Relaxed structures: CuCoGaO4

In CuCoGaO4, one Co atom in 4 was replaced by Mn, Ni or Rh. All runs used one cell of 28 atoms, in which the atoms and the lattice relaxed.

CuCoGaO4 (Imma), spin-polarized, not the ground state, relaxed in r2SCAN:
{"group": "Imma", "cell": {"a": 5.824, "b": 5.85, "c": 8.352}, "sites": [["Co", "4e", 0, 0.25, 0.6281], ["Cu", "4c", 0.25, 0.25, 0.25], ["Ga", "4a", 0, 0, 0], ["O", "8h", 0, 0.0135, 0.2365], ["O", "8i", 0.2296, 0.25, 0.0065]]}

CuCoGaO4 (Imma), spin-polarized, not the ground state, relaxed in PBEsol (doubtful):
{"group": "Imma", "cell": {"a": 5.803, "b": 5.87, "c": 8.233}, "sites": [["Co", "4e", 0, 0.25, 0.6305], ["Cu", "4c", 0.25, 0.25, 0.25], ["Ga", "4a", 0, 0, 0], ["O", "8h", 0, 0.0088, 0.2416], ["O", "8i", 0.2325, 0.25, 0.0057]]}

CuCoGaO4 (Imma), spin-polarized, not the ground state, relaxed in r2SCAN+rVV10:
{"group": "Imma", "cell": {"a": 5.807, "b": 5.838, "c": 8.328}, "sites": [["Co", "4e", 0, 0.25, 0.6283], ["Cu", "4c", 0.25, 0.25, 0.25], ["Ga", "4a", 0, 0, 0], ["O", "8h", 0, 0.0136, 0.2367], ["O", "8i", 0.2298, 0.25, 0.0063]]}

Mn substituting for Co in CuCoGaO4 (Imma), 1 in 4, spin-polarized, not the ground state, relaxed in r2SCAN (doubtful):
28
Lattice="-5.8697 0 0 0 -5.8689 0 0 0 8.3055" pbc="T T T"
O -4.523 -1.467 0.086
O -1.347 -1.467 0.086
Mn -2.935 -4.402 1.069
O 0 -2.852 1.978
O 0 -0.082 1.978
Cu -4.41 -1.467 2.09
Cu -1.46 -1.467 2.09
O -2.935 -2.829 2.186
O -2.935 -0.105 2.186
Co 0 -4.402 3.104
O -4.282 -1.467 4.075
O -1.587 -1.467 4.075
O -4.272 -4.402 4.216
O -1.597 -4.402 4.216
Ga -2.935 -2.931 4.169
Ga -2.935 -0.003 4.169
Co 0 -1.467 5.193
O -2.935 -5.796 6.121
O -2.935 -3.007 6.121
Cu -4.409 -4.402 6.216
Cu -1.461 -4.402 6.216
O 0 -5.802 6.325
O 0 -3.001 6.325
Co -2.935 -1.467 7.266
O -4.549 -4.402 8.213
O -1.321 -4.402 8.213
Ga 0 -2.935 8.299
Ga 0 0 8.299

Mn substituting for Co in CuCoGaO4 (Imma), 1 in 4, spin-polarized, not the ground state, relaxed in PBEsol:
28
Lattice="-5.806 0 0 0 -5.8667 0 0 0 8.2762" pbc="T T T"
O -4.452 -1.467 0.056
O -1.354 -1.467 0.056
Mn -2.903 -4.4 1.078
O 0 -2.895 1.987
O 0 -0.038 1.987
O -2.903 -2.898 2.133
Cu -4.363 -1.467 2.082
Cu -1.443 -1.467 2.082
O -2.903 -0.035 2.133
Co 0 -4.4 3.055
Ga -2.903 -5.866 4.148
Ga -2.903 -2.934 4.148
O -4.249 -1.467 4.084
O -1.557 -1.467 4.084
O -4.25 -4.4 4.166
O -1.556 -4.4 4.166
Co 0 -1.467 5.215
O -2.903 -5.809 6.136
O -2.903 -2.991 6.136
Cu -4.365 -4.4 6.2
Cu -1.441 -4.4 6.2
O 0 -5.813 6.293
O 0 -2.987 6.293
Co -2.903 -1.467 7.194
O -4.448 -4.4 8.242
O -1.358 -4.4 8.242
Ga 0 -2.923 8.275
Ga 0 -0.011 8.275

Mn substituting for Co in CuCoGaO4 (Imma), 1 in 4, spin-polarized, not the ground state, relaxed in r2SCAN+rVV10 (doubtful):
28
Lattice="-5.8507 0 0 0 -5.8546 0 0 0 8.2851" pbc="T T T"
O -4.506 -1.464 0.086
O -1.344 -1.464 0.086
Mn -2.925 -4.391 1.068
O 0 -2.846 1.974
O 0 -0.081 1.974
Cu -4.396 -1.464 2.085
Cu -1.455 -1.464 2.085
O -2.925 -2.823 2.179
O -2.925 -0.104 2.179
Co 0 -4.391 3.094
O -4.27 -1.464 4.066
O -1.581 -1.464 4.066
O -4.26 -4.391 4.206
O -1.591 -4.391 4.206
Ga -2.925 -2.924 4.159
Ga -2.925 -0.003 4.159
Co 0 -1.464 5.18
O -2.925 -5.783 6.108
O -2.925 -2.999 6.108
Cu -4.394 -4.391 6.201
Cu -1.456 -4.391 6.201
O 0 -5.789 6.309
O 0 -2.993 6.309
Co -2.925 -1.464 7.248
O -4.532 -4.391 8.194
O -1.319 -4.391 8.194
Ga 0 -2.927 8.278
Ga 0 0 8.278

Ni substituting for Co in CuCoGaO4 (Imma), 1 in 4, spin-polarized, not the ground state, relaxed in r2SCAN:
28
Lattice="-5.8338 0 0 0 -5.8931 0 0 0 8.2706" pbc="T T T"
Ga 0 -5.889 0.004
Ga 0 -2.951 0.004
O -4.506 -1.473 0.048
O -1.328 -1.473 0.048
Ni -2.917 -4.42 1.09
O 0 -2.861 1.969
O 0 -0.086 1.969
O -2.917 -2.819 2.144
Cu -4.379 -1.473 2.07
Cu -1.455 -1.473 2.07
O -2.917 -0.128 2.144
Co 0 -4.42 3.075
Ga -2.917 -2.943 4.131
O -4.251 -1.473 4.087
O -1.583 -1.473 4.087
Ga -2.917 -0.003 4.131
O -4.244 -4.42 4.181
O -1.59 -4.42 4.181
Co 0 -1.473 5.205
O -2.917 -5.814 6.1
O -2.917 -3.026 6.1
Cu -4.369 -4.42 6.208
Cu -1.465 -4.42 6.208
O 0 -5.803 6.302
O 0 -3.037 6.302
Co -2.917 -1.473 7.221
O -4.494 -4.42 8.219
O -1.34 -4.42 8.219

Ni substituting for Co in CuCoGaO4 (Imma), 1 in 4, spin-polarized, not the ground state, relaxed in PBEsol (doubtful):
28
Lattice="-5.802 0 0 0 -5.8686 0 0 0 8.2314" pbc="T T T"
Ga 0 -5.866 0
Ga 0 -2.937 0
O -4.454 -1.467 0.047
O -1.348 -1.467 0.047
Ni -2.901 -4.401 1.065
O 0 -2.877 1.992
O 0 -0.058 1.992
O -2.901 -2.872 2.139
Cu -4.347 -1.467 2.063
Cu -1.455 -1.467 2.063
O -2.901 -0.062 2.139
Co 0 -4.401 3.034
Ga -2.901 -5.866 4.113
Ga -2.901 -2.937 4.113
O -4.254 -1.467 4.076
O -1.548 -1.467 4.076
O -4.255 -4.401 4.172
O -1.547 -4.401 4.172
Co 0 -1.467 5.185
O -2.901 -5.82 6.105
O -2.901 -2.983 6.105
O 0 -5.823 6.235
Cu -4.355 -4.401 6.172
Cu -1.447 -4.401 6.172
O 0 -2.98 6.235
Co -2.901 -1.467 7.163
O -4.46 -4.401 8.167
O -1.342 -4.401 8.167

Ni substituting for Co in CuCoGaO4 (Imma), 1 in 4, spin-polarized, not the ground state, relaxed in r2SCAN+rVV10:
28
Lattice="-5.8164 0 0 0 -5.8798 0 0 0 8.2472" pbc="T T T"
Ga 0 -5.875 0.004
Ga 0 -2.945 0.004
O -4.492 -1.47 0.047
O -1.325 -1.47 0.047
Ni -2.908 -4.41 1.09
O 0 -2.855 1.965
O 0 -0.085 1.965
O -2.908 -2.813 2.137
Cu -4.367 -1.47 2.064
Cu -1.45 -1.47 2.064
O -2.908 -0.127 2.137
Co 0 -4.41 3.066
Ga -2.908 -2.936 4.119
O -4.239 -1.47 4.076
O -1.577 -1.47 4.076
Ga -2.908 -0.004 4.119
O -4.232 -4.41 4.169
O -1.584 -4.41 4.169
Co 0 -1.47 5.191
O -2.908 -5.802 6.084
O -2.908 -3.018 6.084
Cu -4.355 -4.41 6.19
Cu -1.461 -4.41 6.19
O 0 -5.791 6.282
O 0 -3.029 6.282
Co -2.908 -1.47 7.2
O -4.479 -4.41 8.196
O -1.338 -4.41 8.196

Rh substituting for Co in CuCoGaO4 (Imma), 1 in 4, spin-polarized, not the ground state, relaxed in r2SCAN (doubtful):
28
Lattice="-5.859 0 0 0 -5.8953 0 0 0 8.3766" pbc="T T T"
O -4.514 -1.474 0.057
O -1.345 -1.474 0.057
Rh -2.929 -4.421 1.101
O 0 -2.871 1.964
O 0 -0.077 1.964
Cu -4.412 -1.474 2.128
Cu -1.447 -1.474 2.128
O -2.929 -2.79 2.252
O -2.929 -0.158 2.252
Co 0 -4.421 3.099
O -4.262 -4.421 4.233
O -1.597 -4.421 4.233
Ga -2.929 -2.944 4.226
O -4.275 -1.474 4.156
O -1.584 -1.474 4.156
Ga -2.929 -0.004 4.226
Co 0 -1.474 5.266
O -2.929 -5.812 6.181
O -2.929 -3.031 6.181
Cu -4.411 -4.421 6.257
Cu -1.448 -4.421 6.257
O 0 -5.822 6.378
O 0 -3.021 6.378
Co -2.929 -1.474 7.305
O -4.553 -4.421 8.244
O -1.306 -4.421 8.244
Ga 0 -2.925 8.364
Ga 0 -0.023 8.364

Rh substituting for Co in CuCoGaO4 (Imma), 1 in 4, spin-polarized, not the ground state, relaxed in PBEsol:
28
Lattice="-5.8209 0 0 0 -5.9777 0 0 0 8.2006" pbc="T T T"
O -4.485 -1.494 0.022
O -1.336 -1.494 0.022
Rh -2.91 -4.483 1.275
O 0 -2.928 1.967
O 0 -0.061 1.967
O -2.91 -2.785 2.073
Cu -4.407 -1.494 2.064
Cu -1.413 -1.494 2.064
O -2.91 -0.204 2.073
Co 0 -4.483 2.976
O -4.22 -4.483 4.064
O -1.601 -4.483 4.064
O -4.251 -1.494 4.074
O -1.57 -1.494 4.074
Ga -2.91 -2.975 4.158
Ga -2.91 -0.014 4.158
Co 0 -1.494 5.199
O -2.91 -5.921 6.093
Cu -4.377 -4.483 6.14
Cu -1.444 -4.483 6.14
O -2.91 -3.046 6.093
O 0 -5.918 6.212
O 0 -3.048 6.212
Co -2.91 -1.494 7.121
O -4.48 -4.483 8.167
O -1.341 -4.483 8.167
Ga 0 -2.974 8.185
Ga 0 -0.014 8.185

Rh substituting for Co in CuCoGaO4 (Imma), 1 in 4, spin-polarized, not the ground state, relaxed in r2SCAN+rVV10 (doubtful):
28
Lattice="-5.8416 0 0 0 -5.8682 0 0 0 8.4132" pbc="T T T"
O -4.497 -1.467 0.047
O -1.344 -1.467 0.047
Rh -2.921 -4.401 1.097
O 0 -2.86 1.967
O 0 -0.074 1.967
Cu -4.401 -1.467 2.13
Cu -1.44 -1.467 2.13
O -2.921 -2.766 2.303
O -2.921 -0.168 2.303
Co 0 -4.401 3.122
Ga -2.921 -2.926 4.249
O -4.272 -1.467 4.194
O -1.569 -1.467 4.194
Ga -2.921 -0.008 4.249
O -4.257 -4.401 4.258
O -1.585 -4.401 4.258
Co 0 -1.467 5.289
O -2.921 -5.787 6.206
O -2.921 -3.015 6.206
Cu -4.394 -4.401 6.281
Cu -1.448 -4.401 6.281
O 0 -5.804 6.394
O 0 -2.999 6.394
Co -2.921 -1.467 7.331
O -4.561 -4.401 8.263
O -1.28 -4.401 8.263
Ga 0 -2.916 8.388
Ga 0 -0.018 8.388
